Relaxed structures: Sc2IrCo3

One point defect at a time was put into Sc2IrCo3: Sc vacancy; Sc-on-Ir antisite. The perfect cell has 24 atoms. Its lattice was held, and the atoms relaxed.

Sc2IrCo3 (R-3m), relaxed in r2SCAN (our DFT code):
{"group": "R-3m", "cell": {"a": 4.83, "c": 12.372}, "sites": [["Co", "9d", 0, 0.5, 0.5], ["Ir", "3a", 0, 0, 0], ["Sc", "6c", 0, 0, 0.3779]]}

Sc2IrCo3 (R-3m), relaxed in optPBE-vdW (VASP):
{"group": "R-3m", "cell": {"a": 4.869, "c": 12.507}, "sites": [["Co", "9d", 0, 0.5, 0.5], ["Ir", "3a", 0, 0, 0], ["Sc", "6c", 0, 0, 0.378]]}

A neutral Sc vacancy in Sc2IrCo3 (R-3m), 24-atom cell, spin-polarized, relaxed in r2SCAN (our DFT code):
{"group": "R3m", "cell": {"a": 9.66, "c": 12.372}, "sites": [["Co", "9b", 0.0829, 0.1658, 0.1637], ["Co", "9b", 0.1687, 0.0843, 0.8337], ["Co", "18c", 0.0805, 0.4128, 0.1685], ["Ir", "3a", 0, 0, 0.9977], ["Ir", "9b", 0.0065, 0.5032, 0.0004], ["Sc", "3a", 0, 0, 0.4003], ["Sc", "9b", 0.0291, 0.5146, 0.3676], ["Sc", "9b", 0.1673, 0.3347, 0.9575]]}

A neutral Sc vacancy in Sc2IrCo3 (R-3m), 24-atom cell, spin-polarized, relaxed in PBEsol (our DFT code):
{"group": "R3m", "cell": {"a": 9.621, "c": 12.281}, "sites": [["Co", "9b", 0.0826, 0.1652, 0.1627], ["Co", "9b", 0.1692, 0.0846, 0.8363], ["Co", "18c", 0.0779, 0.4086, 0.1669], ["Ir", "3a", 0, 0, 0.9987], ["Ir", "9b", 0.0089, 0.5044, 0.9999], ["Sc", "3a", 0, 0, 0.4081], ["Sc", "9b", 0.0297, 0.5149, 0.3679], ["Sc", "9b", 0.1681, 0.3361, 0.9564]]}

A neutral Sc vacancy in Sc2IrCo3 (R-3m), 24-atom cell, spin-polarized, relaxed in optPBE-vdW (VASP):
{"group": "R3m", "cell": {"a": 9.739, "c": 12.507}, "sites": [["Co", "9b", 0.0828, 0.1655, 0.162], ["Co", "9b", 0.1691, 0.0846, 0.8361], ["Co", "18c", 0.0778, 0.4085, 0.1673], ["Ir", "3a", 0, 0, 0.9984], ["Ir", "9b", 0.0106, 0.5053, 0.0001], ["Sc", "3a", 0, 0, 0.4095], ["Sc", "9b", 0.0316, 0.5158, 0.3677], ["Sc", "9b", 0.1681, 0.3361, 0.9559]]}

A neutral Sc-on-Ir antisite in Sc2IrCo3 (R-3m), 24-atom cell, relaxed in r2SCAN (our DFT code):
{"group": "R-3m", "cell": {"a": 9.66, "c": 12.372}, "sites": [["Co", "18g", 0, 0.2487, 0.5], ["Co", "18h", 0.0843, 0.1686, 0.1679], ["Ir", "9e", 0, 0.5, 0], ["Sc", "3a", 0, 0, 0], ["Sc", "6c", 0, 0, 0.3818], ["Sc", "18h", 0.0104, 0.5052, 0.3792]]}

A neutral Sc-on-Ir antisite in Sc2IrCo3 (R-3m), 24-atom cell, relaxed in PBEsol (our DFT code):
{"group": "R-3m", "cell": {"a": 9.621, "c": 12.281}, "sites": [["Co", "18g", 0, 0.2491, 0.5], ["Co", "18h", 0.0841, 0.1682, 0.1679], ["Ir", "9e", 0, 0.5, 0], ["Sc", "3a", 0, 0, 0], ["Sc", "6c", 0, 0, 0.3813], ["Sc", "18h", 0.0101, 0.5051, 0.3788]]}

A neutral Sc-on-Ir antisite in Sc2IrCo3 (R-3m), 24-atom cell, relaxed in optPBE-vdW (VASP):
{"group": "R-3m", "cell": {"a": 9.739, "c": 12.507}, "sites": [["Co", "18g", 0, 0.2489, 0.5], ["Co", "18h", 0.0843, 0.1687, 0.1668], ["Ir", "9e", 0, 0.5, 0], ["Sc", "3a", 0, 0, 0], ["Sc", "6c", 0, 0, 0.3816], ["Sc", "18h", 0.0105, 0.5052, 0.3792]]}
